Relaxed structures: ZrOs2

Biaxial strain was applied to ZrOs2 in the (0001) plane. Positive strain is tensile. The atoms and the rest of the lattice relaxed, so that the only stress is the imposed one.

ZrOs2 (P63/mmc), -2.4% biaxial strain in the (0001) plane, relaxed in r2SCAN (VASP):
{"group": "P6_3/mmc", "cell": {"a": 5.075, "c": 8.791}, "sites": [["Os", "2a", 0, 0, 0], ["Os", "6h", 0.1713, 0.3425, 0.75], ["Zr", "4f", "1/3", "2/3", 0.0695]]}

ZrOs2 (P63/mmc), -2.4% biaxial strain in the (0001) plane, relaxed in PBEsol (VASP):
{"group": "P6_3/mmc", "cell": {"a": 5.052, "c": 8.72}, "sites": [["Os", "2a", 0, 0, 0], ["Os", "6h", 0.1711, 0.3422, 0.75], ["Zr", "4f", "1/3", "2/3", 0.0685]]}

ZrOs2 (P63/mmc), -1.2% biaxial strain in the (0001) plane, relaxed in r2SCAN (VASP):
{"group": "P6_3/mmc", "cell": {"a": 5.137, "c": 8.684}, "sites": [["Os", "2a", 0, 0, 0], ["Os", "6h", 0.1718, 0.3437, 0.75], ["Zr", "4f", "1/3", "2/3", 0.0682]]}

ZrOs2 (P63/mmc), -1.2% biaxial strain in the (0001) plane, relaxed in PBEsol (VASP):
{"group": "P6_3/mmc", "cell": {"a": 5.115, "c": 8.618}, "sites": [["Os", "2a", 0, 0, 0], ["Os", "6h", 0.1717, 0.3434, 0.75], ["Zr", "4f", "1/3", "2/3", 0.0675]]}

ZrOs2 (P63/mmc), +1.2% biaxial strain in the (0001) plane, relaxed in r2SCAN (VASP):
{"group": "P6_3/mmc", "cell": {"a": 5.262, "c": 8.481}, "sites": [["Os", "2a", 0, 0, 0], ["Os", "6h", 0.1734, 0.3467, 0.75], ["Zr", "4f", "1/3", "2/3", 0.0664]]}

ZrOs2 (P63/mmc), +1.2% biaxial strain in the (0001) plane, relaxed in PBEsol (VASP):
{"group": "P6_3/mmc", "cell": {"a": 5.239, "c": 8.421}, "sites": [["Os", "2a", 0, 0, 0], ["Os", "6h", 0.1732, 0.3465, 0.75], ["Zr", "4f", "1/3", "2/3", 0.0661]]}

ZrOs2 (P63/mmc), +2.4% biaxial strain in the (0001) plane, relaxed in r2SCAN (VASP):
{"group": "P6_3/mmc", "cell": {"a": 5.324, "c": 8.375}, "sites": [["Os", "2a", 0, 0, 0], ["Os", "6h", 0.1743, 0.3486, 0.75], ["Zr", "4f", "1/3", "2/3", 0.0659]]}

ZrOs2 (P63/mmc), +2.4% biaxial strain in the (0001) plane, relaxed in PBEsol (VASP):
{"group": "P6_3/mmc", "cell": {"a": 5.301, "c": 8.315}, "sites": [["Os", "2a", 0, 0, 0], ["Os", "6h", 0.1742, 0.3484, 0.75], ["Zr", "4f", "1/3", "2/3", 0.0659]]}

ZrOs2 (P63/mmc), +2.4% biaxial strain in the (0001) plane, other dimensions held, relaxed in r2SCAN (VASP):
{"group": "P6_3/mmc", "cell": {"a": 5.324, "c": 8.582}, "sites": [["Os", "2a", 0, 0, 0], ["Os", "6h", 0.1737, 0.3474, 0.75], ["Zr", "4f", "1/3", "2/3", 0.0665]]}

ZrOs2 (P63/mmc), +2.4% biaxial strain in the (0001) plane, other dimensions held, relaxed in PBEsol (VASP):
{"group": "P6_3/mmc", "cell": {"a": 5.301, "c": 8.521}, "sites": [["Os", "2a", 0, 0, 0], ["Os", "6h", 0.1735, 0.347, 0.75], ["Zr", "4f", "1/3", "2/3", 0.0662]]}
